Computed properties of SrAg2Al (Cmcm)

This crystal was derived from BaZn2Al (Cmcm) by replacing Zn by Ag, then replacing Ba by Sr.

How was it computed?
The geometry is from r2SCAN (VASP, 520 eV cutoff) under symmetry constraints. Values from PBEsol (VASP) and the machine-learned potential PET-OMat-S follow a separate relaxation.

Computing times, on virtual CPUs of a shared Intel Xeon server
Method | k-points | One run
r2SCAN (VASP) | 9×9×5 | not given
r2SCAN (GPAW) | 9×9×5 | 7.3 min on 8 CPUs
PBEsol (VASP) | 9×9×5 | not given
mBEEF (VASP) | 9×9×5 | not given
PET-OMat-S | n/a | under 1 s on 1 CPU
One run is the wall time to compute the 8-atom cell from scratch, at fixed geometry with those k-points, plus any analysis of its bands, orbitals and charges, which differs between methods.

The density of states is a broadened average over interpolated bands, and can be 20% or more from the value at the Fermi level itself.

Where are the atoms?
The crystal is orthorhombic, Cmcm (No. 63), with a = 4.351 Å, b = 11.663 Å, c = 7.496 Å. Its sites are Al 4c (0, 0.2268, 1/4); Ag 8f (0, 0.6680, 0.061); Sr 4c (0, 0.0537, 3/4).

What is known of its stability?
At 0 K, PET-OMat-S finds a vibration that is very soft or unstable.

What does the calculation predict?
Property | Method and value
Formation energy (eV/atom) | r2SCAN gives −0.222, PBEsol gives −0.226, PET-OMat-S gives −0.245
Volume per atom (Å³) | r2SCAN gives 23.77, PBEsol gives 22.82, PET-OMat-S gives 24.15
Bulk modulus (GPa) | PET-OMat-S gives 37
Density of states within 0.4 eV of E_F (states/eV per atom) | r2SCAN gives 0.49, PBEsol gives 0.51

It has no band gap in r2SCAN.